Relaxed structures: CaYAgS3

Films of CaYAgS3 were cut with (001) or (010) faces. Each has the bulk's composition, and bare surfaces. Indices refer to the conventional cell of the ordered crystal (P21/m). The in-plane lattice was held at the bulk's, and all atoms relaxed.

The (001) surface of CaYAgS3 (P21/m), 8.8 Å film, relaxed in HSE06:
12
Lattice="7.6196 0 0 0 3.9347 0 0 0 19.1886" pbc="T T F"
S 5.446 0.984 6.345
S 1.721 0.984 6.424
Y 3.53 2.951 6.772
Ca 7.493 2.951 7.402
Ag 4.943 0.984 8.783
S 3.435 2.951 9.458
S 7.513 0.984 9.73
Ag 6.005 2.951 10.406
Ca 3.455 0.984 11.787
Y 7.418 0.984 12.417
S 1.607 2.951 12.764
S 5.502 2.951 12.843

The (001) surface of CaYAgS3 (P21/m), 8.8 Å film, relaxed in PBEsol:
12
Lattice="7.5176 0 0 0 3.8841 0 0 0 19.1886" pbc="T T F"
S 5.402 0.971 6.382
S 1.686 0.971 6.465
Y 3.488 2.913 6.8
Ca 7.382 2.913 7.438
Ag 4.876 0.971 8.788
S 3.37 2.913 9.467
S 7.432 0.971 9.722
Ag 5.926 2.913 10.4
Ca 3.42 0.971 11.751
Y 7.314 0.971 12.389
S 1.598 2.913 12.724
S 5.4 2.913 12.806

The (001) surface of CaYAgS3 (P21/m), 8.8 Å film, relaxed in r2SCAN:
12
Lattice="7.6402 0 0 0 3.93 0 0 0 19.1886" pbc="T T F"
S 1.734 0.982 6.423
S 5.482 0.982 6.368
Y 3.548 2.947 6.777
Ca 7.524 2.947 7.403
Ag 4.949 0.982 8.804
S 3.425 2.947 9.469
S 7.552 0.982 9.719
Ag 6.029 2.947 10.385
Ca 3.454 0.982 11.786
Y 7.429 0.982 12.412
S 1.603 2.947 12.766
S 5.495 2.947 12.821

The (010) surface of CaYAgS3 (P21/m), 7.8 Å film, relaxed in HSE06:
24
Lattice="9.2015 -0.0215 0 -1.8074 7.4022 0 0 0 18.8265" pbc="T T F"
S 3.857 3.948 5.964
Ag 7.751 0.29 6.331
S 5.132 0.404 6.617
S -0.067 2.421 6.693
Ca 6.25 2.887 7.004
Y 2.599 2.11 7.221
S 6.875 5.538 7.215
Ca 0.352 5.143 7.347
Y 4.195 5.661 7.943
S 2.294 0.055 8.861
Ag -0.052 1.407 9.068
S 2.148 4.08 9.138
S 5.246 3.301 9.688
Ag 7.446 5.973 9.758
S 5.1 7.326 9.966
Y 3.199 1.72 10.883
Ca 7.043 2.238 11.48
S 0.52 1.843 11.612
Y 4.795 5.27 11.606
Ca 1.144 4.494 11.823
S 7.461 4.96 12.133
S 2.262 6.977 12.209
Ag -0.357 7.091 12.496
S 3.537 3.433 12.862

The (010) surface of CaYAgS3 (P21/m), 7.8 Å film, relaxed in PBEsol:
24
Lattice="9.0399 0.0004 0 -1.7581 7.3091 0 0 0 18.8265" pbc="T T F"
S 3.723 3.95 5.995
Ag 7.565 0.33 6.536
S 4.994 0.438 6.686
S -0.072 2.367 6.731
Ca 6.138 2.903 6.994
Y 2.577 2.045 7.255
S 6.764 5.502 7.254
Ca 0.387 5.049 7.357
Y 4.105 5.585 8.001
S 0.484 7.305 8.893
Ag -0.062 1.384 9.074
S 2.107 3.99 9.192
S 5.175 3.319 9.635
Ag 7.344 5.926 9.753
S 6.798 0.005 9.933
Y 3.177 1.725 10.825
Ca 6.895 2.26 11.469
S 0.518 1.807 11.572
Y 4.704 5.265 11.571
Ca 1.144 4.407 11.833
S 7.354 4.943 12.096
S 2.288 6.872 12.141
Ag -0.283 6.979 12.29
S 3.559 3.359 12.832

The (010) surface of CaYAgS3 (P21/m), 7.8 Å film, relaxed in r2SCAN:
24
Lattice="9.1832 -0.0288 0 -1.8096 7.4228 0 0 0 18.8265" pbc="T T F"
S 3.828 3.978 5.956
Ag 7.734 0.32 6.448
S 5.119 0.425 6.635
S -0.066 2.449 6.699
Ca 6.238 2.921 6.975
Y 2.599 2.127 7.239
S 6.863 5.564 7.227
Ca 0.361 5.168 7.346
Y 4.172 5.681 7.945
S 2.286 0.051 8.86
Ag -0.093 1.391 9.057
S 2.132 4.1 9.168
S 5.242 3.294 9.659
Ag 7.466 6.003 9.769
S 5.087 7.343 9.967
Y 3.201 1.713 10.881
Ca 7.013 2.226 11.48
S 0.51 1.83 11.6
Y 4.775 5.267 11.587
Ca 1.135 4.473 11.852
S 7.44 4.945 12.127
S 2.255 6.969 12.192
Ag -0.36 7.074 12.378
S 3.546 3.416 12.871
